Relaxed structures: Mo3Al5

The amount of Nb in Mo3Al5 was varied, by putting it in place of one Mo atom (next to 8 Al and 4 Mo) in cells of 32 and 16 atoms. In each cell the atoms and the lattice relaxed.

Nb substituting for Mo (next to 8 Al and 4 Mo) in Mo3Al5 (Pmmm), 8.33% Nb, relaxed in PBEsol (GPAW):
{"group": "Fmmm", "cell": {"a": 8.281, "b": 14.324, "c": 16.176}, "sites": [["Al", "8c", 0, 0.25, 0.25], ["Al", "8i", 0, 0, 0.2501], ["Al", "16j", 0.25, 0.25, 0.1222], ["Al", "16k", 0.25, 0.125, 0.25], ["Al", "16n", 0.2482, 0, 0.1223], ["Al", "16o", 0.2448, 0.1266, 0], ["Mo", "4a", 0, 0, 0], ["Mo", "8h", 0, 0.2475, 0.5], ["Mo", "16m", 0, 0.1251, 0.3668], ["Mo", "16m", 0, 0.1254, 0.1334], ["Nb", "4b", 0, 0, 0.5]]}

Nb substituting for Mo (next to 8 Al and 4 Mo) in Mo3Al5 (Pmmm), 16.7% Nb, relaxed in PBEsol (GPAW):
{"group": "Fmmm", "cell": {"a": 7.171, "b": 8.32, "c": 16.18}, "sites": [["Al", "8e", 0.25, 0.25, 0], ["Al", "8f", 0.25, 0.25, 0.25], ["Al", "8i", 0, 0, 0.2498], ["Al", "16m", 0, 0.2493, 0.3772], ["Mo", "4b", 0, 0, 0.5], ["Mo", "16n", 0.2496, 0, 0.366], ["Nb", "4a", 0, 0, 0]]}
